Relaxed structures: Bi2Sb2SeSTe4

One point defect at a time was put into a sheet of Bi2Sb2SeSTe4: Te vacancy (site 2 of 4); Te vacancy (site 4 of 4). The perfect cell has 20 atoms. Its lattice was held, and the atoms relaxed.

A neutral Te vacancy (site 2 of 4) in a sheet of Bi2Sb2SeSTe4, 20-atom cell, spin-polarized, relaxed in PBE (VASP):
19
Lattice="-7.3991 -4.2717 0 7.3991 -4.2717 0 0 0 20.3473" pbc="T T F"
Te -2.468 -4.277 6.469
Te 4.931 -4.266 6.469
Te 1.236 -2.136 6.468
Te 1.226 -6.407 6.801
Sb -1.224 -2.136 8.169
Sb -1.386 -6.407 8.307
Sb -4.859 -4.369 8.276
Sb 2.54 -4.174 8.276
Te -0.003 -8.54 10.192
Te 3.695 -6.407 10.215
Te -0.003 -4.275 10.192
Bi 1.231 -6.407 12.298
Bi -2.472 -4.364 12.326
Bi 4.928 -4.18 12.326
Bi 1.264 -2.136 12.357
S -1.232 -2.136 13.474
S -1.247 -6.407 13.671
Se -4.927 -4.284 13.853
Se 2.472 -4.259 13.853

A neutral Te vacancy (site 4 of 4) in a sheet of Bi2Sb2SeSTe4, 20-atom cell, relaxed in PBE (VASP):
19
Lattice="-7.3991 -4.2717 0 7.3991 -4.2717 0 0 0 20.3473" pbc="T T F"
Te 1.297 -6.407 6.517
Te -2.492 -4.254 6.534
Te 4.907 -4.289 6.534
Sb -1.185 -6.407 8.118
Sb -4.973 -4.465 8.158
Sb 2.426 -4.078 8.158
Sb -1.29 -2.136 8.38
Te 3.691 -6.407 10.105
Te 0.029 -8.518 10.232
Te -3.687 -6.407 10.224
Te 0.029 -4.297 10.232
Bi 4.959 -4.3 12.348
Bi -2.44 -4.243 12.348
Bi 1.239 -2.136 12.328
Bi 1.154 -6.407 12.479
S -1.243 -2.136 13.644
S -1.233 -6.407 13.69
Se -4.912 -4.285 13.863
Se 2.487 -4.258 13.863
